Relaxed structures: InGaSb2

Superlattices of InGaSb2 and AlGaSb2 were built with (0001) interfaces. Each has n planes of In and then n of Al, and n was varied. Each stands free: its atoms and lattice relaxed, so the two kinds of layer share one in-plane lattice. The two pure crystals are given unstrained, in the same structure.

AlInGa2Sb4 (P3m1), 1 + 1 superlattice, relaxed in PBEsol (VASP):
{"group": "P3m1", "cell": {"a": 4.39, "c": 14.491}, "sites": [["Al", "1a", 0, 0, 0.251], ["Ga", "1c", "2/3", "1/3", 0.0068], ["Ga", "1c", "2/3", "1/3", 0.4957], ["In", "1a", 0, 0, 0.7534], ["Sb", "1a", 0, 0, 0.4363], ["Sb", "1a", 0, 0, 0.9477], ["Sb", "1c", "2/3", "1/3", 0.1907], ["Sb", "1c", "2/3", "1/3", 0.6785]]}

AlInGa2Sb4 (P3m1), 2 + 2 superlattice, relaxed in PBEsol (VASP):
{"group": "P3m1", "cell": {"a": 4.391, "c": 28.982}, "sites": [["Al", "1a", 0, 0, 0.1283], ["Al", "1a", 0, 0, 0.3727], ["Ga", "1c", "2/3", "1/3", 0.0062], ["Ga", "1c", "2/3", "1/3", 0.2507], ["Ga", "1c", "2/3", "1/3", 0.495], ["Ga", "1c", "2/3", "1/3", 0.7506], ["In", "1a", 0, 0, 0.6239], ["In", "1a", 0, 0, 0.8795], ["Sb", "1a", 0, 0, 0.2209], ["Sb", "1a", 0, 0, 0.4653], ["Sb", "1a", 0, 0, 0.7211], ["Sb", "1a", 0, 0, 0.9767], ["Sb", "1c", "2/3", "1/3", 0.0981], ["Sb", "1c", "2/3", "1/3", 0.3426], ["Sb", "1c", "2/3", "1/3", 0.5864], ["Sb", "1c", "2/3", "1/3", 0.842]]}
